Relaxed structures: InAlAs2

In InAlAs2, a fraction x of the As atoms was replaced by P. Every composition used one cell of 12 atoms with 6 of these sites, and the atoms and the lattice relaxed.

InAlAs2 (Cm), relaxed in r2SCAN (VASP):
{"group": "Cm", "cell": {"a": 21.614, "b": 4.149, "c": 6.822, "beta": 90.0}, "sites": [["Al", "2a", 0.2246, 0, 0.0004], ["Al", "2a", 0.2788, 0.5, 0.5015], ["Al", "2a", 0.4415, 0, 0.4982], ["As", "2a", 0.0491, 0.5, 0.6144], ["As", "2a", 0.1182, 0, 0.1151], ["As", "2a", 0.2295, 0, 0.6351], ["As", "2a", 0.2714, 0.5, 0.1358], ["As", "2a", 0.3881, 0.5, 0.6091], ["As", "2a", 0.4436, 0, 0.1394], ["In", "2a", 0.056, 0.5, 0.9973], ["In", "2a", 0.1137, 0, 0.4998], ["In", "2a", 0.3855, 0.5, 0.998]]}

InAlAs2 (Cm), relaxed in PBEsol (VASP):
{"group": "Cm", "cell": {"a": 21.57, "b": 4.147, "c": 6.81, "beta": 90.0}, "sites": [["Al", "2a", 0.0584, 0.5, 0.5012], ["Al", "2a", 0.2212, 0, 0.4988], ["Al", "2a", 0.2754, 0.5, 0.0004], ["As", "2a", 0.0565, 0.5, 0.8613], ["As", "2a", 0.1118, 0, 0.39], ["As", "2a", 0.2286, 0, 0.8648], ["As", "2a", 0.2706, 0.5, 0.3658], ["As", "2a", 0.3821, 0.5, 0.8844], ["As", "2a", 0.4505, 0, 0.3853], ["In", "2a", 0.1146, 0, 0.0017], ["In", "2a", 0.3862, 0.5, 0.4999], ["In", "2a", 0.4441, 0, 0.0023]]}

In3Al3As5P (Cm), relaxed in r2SCAN (VASP):
{"group": "Cm", "cell": {"a": 21.485, "b": 4.12, "c": 6.784, "beta": 90.03}, "sites": [["Al", "2a", 0.2253, 0, 0.9983], ["Al", "2a", 0.2817, 0.5, 0.496], ["Al", "2a", 0.4385, 0, 0.4995], ["As", "2a", 0.0473, 0.5, 0.3852], ["As", "2a", 0.1185, 0, 0.884], ["As", "2a", 0.2306, 0, 0.3643], ["As", "2a", 0.2726, 0.5, 0.863], ["As", "2a", 0.4426, 0, 0.8612], ["In", "2a", 0.0556, 0.5, 0.0011], ["In", "2a", 0.1136, 0, 0.4984], ["In", "2a", 0.3856, 0.5, 0.0121], ["P", "2a", 0.3882, 0.5, 0.393]]}

In3Al3As5P (Cm), relaxed in PBEsol (VASP):
{"group": "Cm", "cell": {"a": 21.435, "b": 4.118, "c": 6.77, "beta": 90.02}, "sites": [["Al", "2a", 0.2254, 0, 0.9988], ["Al", "2a", 0.2818, 0.5, 0.4958], ["Al", "2a", 0.4384, 0, 0.4989], ["As", "2a", 0.0477, 0.5, 0.385], ["As", "2a", 0.1182, 0, 0.8836], ["As", "2a", 0.2305, 0, 0.3652], ["As", "2a", 0.2726, 0.5, 0.8632], ["As", "2a", 0.4423, 0, 0.8619], ["In", "2a", 0.0554, 0.5, 0.0007], ["In", "2a", 0.1136, 0, 0.4981], ["In", "2a", 0.3855, 0.5, 0.0126], ["P", "2a", 0.3884, 0.5, 0.3922]]}

InAlAsP (Cm), relaxed in r2SCAN (VASP):
{"group": "Cm", "cell": {"a": 21.247, "b": 4.078, "c": 6.697, "beta": 90.2}, "sites": [["Al", "2a", 0.2219, 0, 0.0057], ["Al", "2a", 0.2761, 0.5, 0.4918], ["Al", "2a", 0.4418, 0, 0.5094], ["As", "2a", 0.0501, 0.5, 0.3854], ["As", "2a", 0.2705, 0.5, 0.864], ["As", "2a", 0.3876, 0.5, 0.3906], ["In", "2a", 0.0567, 0.5, 0.996], ["In", "2a", 0.1163, 0, 0.5058], ["In", "2a", 0.3876, 0.5, 0.9957], ["P", "2a", 0.1179, 0, 0.8861], ["P", "2a", 0.2289, 0, 0.3644], ["P", "2a", 0.4447, 0, 0.8612]]}

InAlAsP (Cm), relaxed in PBEsol (VASP):
{"group": "Cm", "cell": {"a": 21.191, "b": 4.074, "c": 6.682, "beta": 90.19}, "sites": [["Al", "2a", 0.2218, 0, 0.0064], ["Al", "2a", 0.276, 0.5, 0.4916], ["Al", "2a", 0.4418, 0, 0.5095], ["As", "2a", 0.0505, 0.5, 0.3849], ["As", "2a", 0.2705, 0.5, 0.8644], ["As", "2a", 0.3876, 0.5, 0.3897], ["In", "2a", 0.0567, 0.5, 0.9953], ["In", "2a", 0.1165, 0, 0.5058], ["In", "2a", 0.3877, 0.5, 0.9952], ["P", "2a", 0.1175, 0, 0.8856], ["P", "2a", 0.2288, 0, 0.3652], ["P", "2a", 0.4447, 0, 0.8623]]}

In3Al3AsP5 (Cm), relaxed in PBEsol (VASP):
{"group": "Cm", "cell": {"a": 20.895, "b": 4.027, "c": 6.611, "beta": 90.11}, "sites": [["Al", "2a", 0.2219, 0, 0.004], ["Al", "2a", 0.2793, 0.5, 0.4872], ["Al", "2a", 0.4421, 0, 0.5029], ["As", "2a", 0.2714, 0.5, 0.8617], ["In", "2a", 0.0557, 0.5, 0.0045], ["In", "2a", 0.1134, 0, 0.5027], ["In", "2a", 0.3879, 0.5, 0.004], ["P", "2a", 0.0496, 0.5, 0.3866], ["P", "2a", 0.1165, 0, 0.8859], ["P", "2a", 0.2286, 0, 0.3648], ["P", "2a", 0.3894, 0.5, 0.3909], ["P", "2a", 0.4442, 0, 0.8608]]}

InAlP2 (Cm), relaxed in r2SCAN (VASP):
{"group": "Cm", "cell": {"a": 20.872, "b": 4.005, "c": 6.582, "beta": 90.01}, "sites": [["Al", "2a", 0.0586, 0.5, 0.5021], ["Al", "2a", 0.2212, 0, 0.4981], ["Al", "2a", 0.2754, 0.5, 0.9991], ["In", "2a", 0.1146, 0, 0.0021], ["In", "2a", 0.3862, 0.5, 0.5003], ["In", "2a", 0.444, 0, 0.0027], ["P", "2a", 0.0564, 0.5, 0.8602], ["P", "2a", 0.1119, 0, 0.3918], ["P", "2a", 0.2287, 0, 0.8637], ["P", "2a", 0.2702, 0.5, 0.3643], ["P", "2a", 0.3815, 0.5, 0.8854], ["P", "2a", 0.4512, 0, 0.3861]]}

InAlP2 (Cm), relaxed in PBEsol (VASP):
{"group": "Cm", "cell": {"a": 20.804, "b": 3.999, "c": 6.564, "beta": 90.01}, "sites": [["Al", "2a", 0.0585, 0.5, 0.5013], ["Al", "2a", 0.2212, 0, 0.4984], ["Al", "2a", 0.2754, 0.5, 0.9998], ["In", "2a", 0.1147, 0, 0.002], ["In", "2a", 0.3861, 0.5, 0.5001], ["In", "2a", 0.4441, 0, 0.0025], ["P", "2a", 0.0565, 0.5, 0.8608], ["P", "2a", 0.1118, 0, 0.3909], ["P", "2a", 0.2288, 0, 0.8642], ["P", "2a", 0.2703, 0.5, 0.3652], ["P", "2a", 0.3819, 0.5, 0.885], ["P", "2a", 0.4507, 0, 0.3858]]}
